Relaxed structures: AuCu2GeTe4

One point defect at a time was put into AuCu2GeTe4: Cu vacancy; Ge interstitial. The perfect cell has 32 atoms. Its lattice was held, and the atoms relaxed.

A neutral Cu vacancy in AuCu2GeTe4 (I-42m), 32-atom cell, relaxed in r2SCAN:
{"group": "I-4", "cell": {"a": 8.57, "c": 23.9}, "sites": [["Au", "8g", 0.2389, 0.7493, 0.6272], ["Cu", "2a", 0, 0, 0], ["Cu", "2b", 0, 0, 0.5], ["Cu", "2c", 0, 0.5, 0.25], ["Cu", "4e", 0, 0, 0.2529], ["Cu", "4f", 0, 0.5, 0.5007], ["Ge", "8g", 0.2455, 0.753, 0.3738], ["Te", "8g", 0.0001, 0.7495, 0.442], ["Te", "8g", 0.0023, 0.249, 0.1917], ["Te", "8g", 0.006, 0.7506, 0.9411], ["Te", "8g", 0.0104, 0.2603, 0.6951]]}

A neutral Cu vacancy in AuCu2GeTe4 (I-42m), 32-atom cell, relaxed in PBEsol:
{"group": "I-4", "cell": {"a": 8.495, "c": 23.767}, "sites": [["Au", "8g", 0.2369, 0.7481, 0.6277], ["Cu", "2a", 0, 0, 0], ["Cu", "2b", 0, 0, 0.5], ["Cu", "2c", 0, 0.5, 0.25], ["Cu", "4e", 0, 0, 0.2532], ["Cu", "4f", 0, 0.5, 0.5001], ["Ge", "8g", 0.2459, 0.7539, 0.3733], ["Te", "8g", 0.0004, 0.7515, 0.1923], ["Te", "8g", 0.0024, 0.2498, 0.4419], ["Te", "8g", 0.0042, 0.7501, 0.9416], ["Te", "8g", 0.0089, 0.2653, 0.6977]]}

A neutral Ge interstitial in AuCu2GeTe4 (I-42m), 32-atom cell, relaxed in r2SCAN:
33
Lattice="-6.0598 -6.0598 0 -6.0598 6.0598 0 6.0598 0 -11.9502" pbc="T T T"
Ge -3.096 -2.964 -11.946
Au -5.938 -0.122 -11.883
Te -1.59 -1.473 -10.398
Te -4.563 1.625 -10.395
Te 1.473 1.59 -10.398
Te -1.625 4.563 -10.395
Cu -0.063 -2.97 -9.032
Cu -3.084 0.065 -9.047
Cu 2.97 0.063 -9.032
Cu -0.065 3.084 -9.047
Te -1.544 -4.516 -7.671
Te -4.606 -1.454 -7.694
Te 1.456 -1.456 -7.672
Te -1.514 1.514 -7.683
Au -3.088 -2.972 -6.085
Ge -6.096 0.036 -6.146
Ge -0.011 0.011 -6.042
Au -3.116 3.116 -6.014
Te -4.541 -4.541 -4.438
Te -1.519 -1.519 -4.438
Te -7.576 -1.303 -4.419
Te -4.757 1.516 -4.419
Ge -1.684 1.684 -4.389
Cu -6.126 -3.02 -3.04
Cu -9.135 0.088 -2.955
Cu -3.04 0.066 -3.04
Cu -6.148 3.075 -2.955
Te -4.558 -1.502 -1.689
Te -4.519 4.519 -1.679
Te -7.653 1.593 -1.585
Te -1.534 1.534 -1.44
Ge -3.093 -2.967 -0.054
Au -6.067 0.007 -0.055

A neutral Ge interstitial in AuCu2GeTe4 (I-42m), 32-atom cell, relaxed in PBEsol:
33
Lattice="-6.0069 -6.0069 0 -6.0069 6.0069 0 6.0069 0 -11.8833" pbc="T T T"
Ge -3.069 -2.938 -11.874
Au -5.906 -0.101 -11.835
Te -1.564 -1.448 -10.324
Te -4.535 1.6 -10.324
Te 1.448 1.564 -10.324
Te -1.6 4.535 -10.324
Cu -0.065 -2.947 -8.98
Cu -3.059 0.065 -8.996
Cu 2.947 0.065 -8.98
Cu -0.065 3.059 -8.996
Te -4.552 -1.455 -7.664
Te -1.514 1.514 -7.651
Te -1.542 -4.465 -7.635
Te 1.452 -1.452 -7.65
Ge -6.041 0.034 -6.108
Au -3.062 -2.945 -6.043
Ge -0.008 0.008 -6.005
Au -3.087 3.087 -5.999
Te -4.489 -4.488 -4.393
Te -1.519 -1.518 -4.393
Te -7.522 -1.305 -4.384
Te -4.702 1.515 -4.384
Ge -1.649 1.649 -4.397
Cu -6.076 -2.992 -3.018
Cu -3.015 0.069 -3.018
Cu -9.052 0.083 -2.937
Cu -6.089 3.045 -2.937
Te -4.531 -1.476 -1.695
Te -4.491 4.491 -1.675
Te -7.573 1.566 -1.584
Te -1.512 1.512 -1.444
Ge -3.068 -2.939 -0.054
Au -6.012 0.005 -0.053
